Crystal record: FeMn5 (P4/mmm)

This crystal was modelled from FeNi5 (P4/mmm; itself made from Ni by substitution) by replacing Ni by Mn.

Structure relaxed by PBEsol in our DFT code. Also run on that structure: the hybrid HSE06 (our DFT code). Relaxed separately: the machine-learned potential SevenNet-l3i5.

Computing times, on virtual CPUs of a shared AMD EPYC server
Method | k-points | One run
PBEsol (our DFT code) | 15×15×4 | 59 s on 1 CPU
HSE06 (our DFT code) | 12×12×3 | 48 s on 8 CPUs
RPA@PBEsol (VASP) | n/a | not given
SevenNet-l3i5 | n/a | under 1 s on 1 CPU
PBEsol+DMFT (w2dynamics) | 20×20×4 | not given
One run is the wall time to compute the 6-atom cell from scratch, at fixed geometry with those k-points, plus any analysis of its bands, orbitals and charges, which differs between methods. The RPA's time for a cell covers about twenty starts of its program, on the primitive cell and several k-meshes, which count as one run. DMFT's k-points and times are for primitive cells, which can have fewer atoms, and one run covers its bands and all the iterations of its loop.

HSE06 tends to make a metal's bands too wide and its moments too large, so a GGA is often nearer to measurement. The density of states is a broadened average over interpolated bands, and can be 20% or more from the value at the Fermi level itself. Bulk FeMn5 was computed with parallel spins. At its relaxed geometry under PBEsol, the lower of two antiparallel starts ends within 15 meV per magnetic atom, so the true order is left open. The k-mesh alone can make changes of about 3% in the density of states, so its trend here is hardly resolved. A review of the runs doubts the spin moment per atom and density of states from HSE06 (our DFT code), as the run may have ended in a false, metastable or unconverged electronic or spin state. A review of the runs doubts the spin moment per atom and density of states from HSE06 (our DFT code), as the result may owe much to the strain of another method's geometry.

Property | Method and value
Spin moment per atom (μB) | HSE06 gives 2.54
Volume per atom (Å³) | SevenNet-l3i5 gives 10.66
Bulk modulus (GPa) | SevenNet-l3i5 gives 259
Density of states at E_F (states/eV per atom) | HSE06 gives 0.53

r2SCAN in our DFT code has no result, as its relaxation didn't settle in 14 steps. Dynamical mean-field theory (PBEsol+DMFT in w2dynamics; U = 6.6 eV and J = 0.82 eV on Fe d; U = 6 eV and J = 0.76 eV on Mn d) describes the paramagnet at 600 K. Such results depend on U and J. The paramagnet is a Fermi liquid. It has a mass enhancement of 1.8 and no large unscreened d moment.

At 0 K, PBEsol finds no imaginary vibration at the zone centre. The RPA's numerical error is about 5 meV per atom in a crystal with a clear gap and 15 in one without (40 in a magnetic metal), or at times three times that, so it doesn't resolve smaller differences. Its formation energies count from magnetic elements whose own energies can be 0.1 to 0.2 eV per atom off. In RPA@PBEsol (VASP), at the PBEsol geometry and so with some strain energy, this crystal's formation energy from the elements is 0.146 eV/atom. The formation energy's elemental references include antiferromagnetic fcc Mn.

data_FeMn5
_symmetry_space_group_name_H-M 'P4/mmm'
_symmetry_Int_Tables_number 123
_cell_length_a 2.458
_cell_length_b 2.458
_cell_length_c 10.383
_cell_angle_alpha 90
_cell_angle_beta 90
_cell_angle_gamma 90
loop_
_atom_site_label
_atom_site_fract_x
_atom_site_fract_y
_atom_site_fract_z
Fe1 0 0 0
Mn1 0.5 0.5 0.1658
Mn2 0 0 0.333
Mn3 0.5 0.5 0.5